Relaxed structures: MgO

In MgO, a fraction x of the Mg atoms was replaced by Zn. Every composition used one cell of 8 atoms with 4 of these sites, and the atoms and the lattice relaxed.

MgO (Fm-3m), relaxed in PW91 (GPAW):
{"group": "Fm-3m", "cell": {"a": 4.248}, "sites": [["Mg", "4a", 0, 0, 0], ["O", "4b", 0, 0, 0.5]]}

Mg3ZnO4 (Pm-3m), relaxed in PW91 (GPAW):
{"group": "Pm-3m", "cell": {"a": 4.268}, "sites": [["Mg", "3c", 0, 0.5, 0.5], ["O", "1b", 0.5, 0.5, 0.5], ["O", "3d", 0, 0, 0.5], ["Zn", "1a", 0, 0, 0]]}

MgZnO2 (P4/mmm), relaxed in PW91 (GPAW):
{"group": "P4/mmm", "cell": {"a": 3.033, "c": 4.28}, "sites": [["Mg", "1d", 0.5, 0.5, 0.5], ["O", "1b", 0, 0, 0.5], ["O", "1c", 0.5, 0.5, 0], ["Zn", "1a", 0, 0, 0]]}

MgZn3O4 (Pm-3m), relaxed in PW91 (GPAW):
{"group": "Pm-3m", "cell": {"a": 4.303}, "sites": [["Mg", "1b", 0.5, 0.5, 0.5], ["O", "1a", 0, 0, 0], ["O", "3c", 0, 0.5, 0.5], ["Zn", "3d", 0, 0, 0.5]]}
